Relaxed structures: VMnRuCo

Films of VMnRuCo with (110) faces were cut to different thicknesses. Each has the bulk's composition, and bare surfaces. The in-plane lattice was held at the bulk's, and all atoms relaxed.

VMnRuCo (F-43m), spin-polarized, relaxed in r2SCAN+rVV10:
{"group": "F-43m", "cell": {"a": 5.869}, "sites": [["Co", "4c", 0.25, 0.25, 0.25], ["Mn", "4b", 0, 0, 0.5], ["Ru", "4d", 0.25, 0.25, 0.75], ["V", "4a", 0, 0, 0]]}

The (110) surface of VMnRuCo (F-43m), 4.1 Å film, spin-polarized, relaxed in r2SCAN (doubtful):
8
Lattice="5.8876 0 0 0 4.1631 0 0 0 15.0548" pbc="T T F"
Mn 5.863 2.082 6.113
V 2.922 2.082 6.484
Ru 1.537 0 6.72
Co 4.396 0 6.702
Ru 4.481 2.082 8.335
Co 1.453 2.082 8.353
V 5.866 0 8.57
Mn 2.92 0 8.942

The (110) surface of VMnRuCo (F-43m), 4.1 Å film, spin-polarized, relaxed in PBEsol (doubtful):
8
Lattice="5.8113 0 0 0 4.1092 0 0 0 15.0548" pbc="T T F"
Mn 5.765 2.055 6.32
Ru 1.498 0 6.605
V 2.929 2.055 6.599
Co 4.336 0 6.718
Co 1.431 2.055 8.337
Ru 4.404 2.055 8.45
V 0.024 0 8.455
Mn 2.859 0 8.735

The (110) surface of VMnRuCo (F-43m), 4.1 Å film, spin-polarized, relaxed in r2SCAN+rVV10 (doubtful):
8
Lattice="5.8689 0 0 0 4.1499 0 0 0 15.0548" pbc="T T F"
Mn 5.844 2.075 6.109
V 2.913 2.075 6.476
Ru 1.531 0 6.723
Co 4.384 0 6.706
Co 1.449 2.075 8.349
Ru 4.466 2.075 8.332
V 5.848 0 8.579
Mn 2.909 0 8.946

The (110) surface of VMnRuCo (F-43m), 6.2 Å film, spin-polarized, relaxed in r2SCAN (doubtful):
12
Lattice="5.8876 0 0 0 4.1631 0 0 0 17.1097" pbc="T T F"
Mn 5.853 2.082 6.255
Ru 1.512 0 6.574
Co 4.36 0 6.598
V 2.963 2.082 6.58
V 0.025 0 8.555
Mn 2.931 0 8.555
Co 1.445 2.082 8.555
Ru 4.494 2.082 8.555
Ru 1.512 0 10.536
Co 4.36 0 10.511
V 2.963 2.082 10.53
Mn 5.853 2.082 10.855

The (110) surface of VMnRuCo (F-43m), 6.2 Å film, spin-polarized, relaxed in PBEsol (doubtful):
12
Lattice="5.8113 0 0 0 4.1092 0 0 0 17.1097" pbc="T T F"
Mn 5.783 2.055 6.32
Ru 1.474 0 6.592
V 2.931 2.055 6.58
Co 4.324 0 6.701
V 0.015 0 8.555
Mn 2.857 0 8.555
Co 1.454 2.055 8.555
Ru 4.422 2.055 8.555
Co 4.324 0 10.408
Ru 1.474 0 10.517
V 2.931 2.055 10.529
Mn 5.783 2.055 10.79

The (110) surface of VMnRuCo (F-43m), 6.2 Å film, spin-polarized, relaxed in r2SCAN+rVV10 (doubtful):
12
Lattice="5.8689 0 0 0 4.1499 0 0 0 17.1097" pbc="T T F"
Mn 5.833 2.075 6.255
Ru 1.509 0 6.574
Co 4.347 0 6.605
V 2.952 2.075 6.579
V 0.024 0 8.555
Mn 2.92 0 8.555
Co 1.443 2.075 8.555
Ru 4.48 2.075 8.555
Ru 1.509 0 10.536
Co 4.347 0 10.504
V 2.952 2.075 10.53
Mn 5.833 2.075 10.855

The (110) surface of VMnRuCo (F-43m), 8.2 Å film, spin-polarized, relaxed in r2SCAN (doubtful):
16
Lattice="5.8876 0 0 0 4.1631 0 0 0 19.1645" pbc="T T F"
Mn 5.843 2.082 6.252
V 2.954 2.082 6.539
Ru 1.493 0 6.564
Co 4.364 0 6.587
V 0.017 0 8.49
Co 1.468 2.082 8.548
Ru 4.466 2.082 8.529
Mn 2.945 0 8.556
Ru 1.522 0 10.636
Co 4.412 0 10.616
Mn 0.002 2.082 10.609
V 2.961 2.082 10.675
V 0.011 0 12.626
Co 1.42 2.082 12.578
Ru 4.437 2.082 12.6
Mn 2.899 0 12.912

The (110) surface of VMnRuCo (F-43m), 8.2 Å film, spin-polarized, relaxed in PBEsol (doubtful):
16
Lattice="5.8113 0 0 0 4.1092 0 0 0 19.1645" pbc="T T F"
Mn 5.808 2.055 6.32
V 2.94 2.055 6.478
Ru 1.474 0 6.65
Co 4.321 0 6.712
Co 1.459 2.055 8.54
Ru 4.373 2.055 8.506
Mn 2.879 0 8.585
V 5.803 0 8.566
Co 4.364 0 10.625
V 2.898 2.055 10.598
Mn 5.784 2.055 10.579
Ru 1.467 0 10.658
Co 1.415 2.055 12.452
Ru 4.38 2.055 12.515
V 0.034 0 12.686
Mn 2.902 0 12.844

The (110) surface of VMnRuCo (F-43m), 8.2 Å film, spin-polarized, relaxed in r2SCAN+rVV10 (doubtful):
16
Lattice="5.8689 0 0 0 4.1499 0 0 0 19.1645" pbc="T T F"
Mn 5.824 2.075 6.257
V 2.945 2.075 6.538
Ru 1.491 0 6.57
Co 4.351 0 6.597
V 0.014 0 8.497
Co 1.465 2.075 8.55
Ru 4.45 2.075 8.533
Mn 2.935 0 8.558
Ru 1.515 0 10.632
Co 4.399 0 10.615
Mn 0.001 2.075 10.606
V 2.949 2.075 10.668
V 0.011 0 12.627
Co 1.416 2.075 12.568
Ru 4.426 2.075 12.595
Mn 2.889 0 12.908
